Relaxed structures: Rb2S

Hydrostatic pressure was applied to Rb2S. The atoms and the lattice relaxed at each pressure.

Rb2S (Fm-3m), relaxed in revPBE+D3(BJ) (CP2K):
{"group": "Fm-3m", "cell": {"a": 7.793}, "sites": [["Rb", "8c", 0.25, 0.25, 0.25], ["S", "4a", 0, 0, 0]]}

Rb2S (Fm-3m), at 2 GPa, relaxed in revPBE+D3(BJ) (CP2K):
{"group": "Fm-3m", "cell": {"a": 7.542}, "sites": [["Rb", "8c", 0.25, 0.25, 0.25], ["S", "4a", 0, 0, 0]]}

Rb2S (Fm-3m), at 4 GPa, relaxed in r2SCAN (VASP):
{"group": "Fm-3m", "cell": {"a": 7.371}, "sites": [["Rb", "8c", 0.25, 0.25, 0.25], ["S", "4a", 0, 0, 0]]}

Rb2S (Fm-3m), at 4 GPa, relaxed in revPBE+D3(BJ) (CP2K):
{"group": "Fm-3m", "cell": {"a": 7.366}, "sites": [["Rb", "8c", 0.25, 0.25, 0.25], ["S", "4a", 0, 0, 0]]}

Rb2S (Fm-3m), at 6 GPa, relaxed in r2SCAN (VASP):
{"group": "Fm-3m", "cell": {"a": 7.242}, "sites": [["Rb", "8c", 0.25, 0.25, 0.25], ["S", "4a", 0, 0, 0]]}

Rb2S (Fm-3m), at 6 GPa, relaxed in revPBE+D3(BJ) (CP2K):
{"group": "Fm-3m", "cell": {"a": 7.231}, "sites": [["Rb", "8c", 0.25, 0.25, 0.25], ["S", "4a", 0, 0, 0]]}

Rb2S (Fm-3m), at 8 GPa, relaxed in PBEsol (Quantum ESPRESSO):
{"group": "Fm-3m", "cell": {"a": 7.042}, "sites": [["Rb", "8c", 0.25, 0.25, 0.25], ["S", "4a", 0, 0, 0]]}

Rb2S (Fm-3m), at 8 GPa, relaxed in LDA (VASP):
{"group": "Fm-3m", "cell": {"a": 6.977}, "sites": [["Rb", "8c", 0.25, 0.25, 0.25], ["S", "4a", 0, 0, 0]]}

Rb2S (Fm-3m), at 8 GPa, relaxed in r2SCAN (VASP):
{"group": "Fm-3m", "cell": {"a": 7.136}, "sites": [["Rb", "8c", 0.25, 0.25, 0.25], ["S", "4a", 0, 0, 0]]}

Rb2S (Fm-3m), at 8 GPa, relaxed in revPBE+D3(BJ) (CP2K):
{"group": "Fm-3m", "cell": {"a": 7.12}, "sites": [["Rb", "8c", 0.25, 0.25, 0.25], ["S", "4a", 0, 0, 0]]}
